Computed properties of Pt2Ru3 (I4/mmm)

Pt2Ru3 was modelled from Pt2Ni3 (I4/mmm; itself made from Ni by substitution) by replacing Ni by Ru.

We optimised the atoms and lattice with plane-wave PBE in Quantum ESPRESSO, keeping the symmetry. For comparison we relaxed it with the machine-learned potential SevenNet-0.

Computing times, on virtual CPUs of a shared server
Method | k-points | One run
PBE (Quantum ESPRESSO) | 14×14×14 | 2.8 min on 8 CPUs
r2SCAN (VASP) | 14×14×14 | not given
SevenNet-0 | n/a | under 1 s on 1 CPU
One run is the wall time to compute the 5-atom cell from scratch, at fixed geometry with those k-points, plus any analysis of its bands, orbitals and charges, which differs between methods.

The density of states is a broadened average over interpolated bands, and can be 20% or more from the value at the Fermi level itself.

{"space_group": "I4/mmm (No. 139)", "abc_angstrom": [2.718, 2.718, 19.592], "angles": [90, 90, 90], "sites": [["Ru", "2a", 0, 0, 0], ["Ru", "4e", 0, 0, 0.4047], ["Pt", "4e", 0, 0, 0.1952]]}

Formation energy (eV/atom): PBE gives 0.021, SevenNet-0 gives 0.080
Volume per atom (Å³): PBE gives 14.47, SevenNet-0 gives 14.86
Density of states at E_F (states/eV per atom): PBE gives 1.15

It has no band gap in PBE, and the states at the Fermi level are mainly Ru d and Pt d.

At 0 K, SevenNet-0 finds almost no stiffness against one strain. In PBE it is unstable against its elements.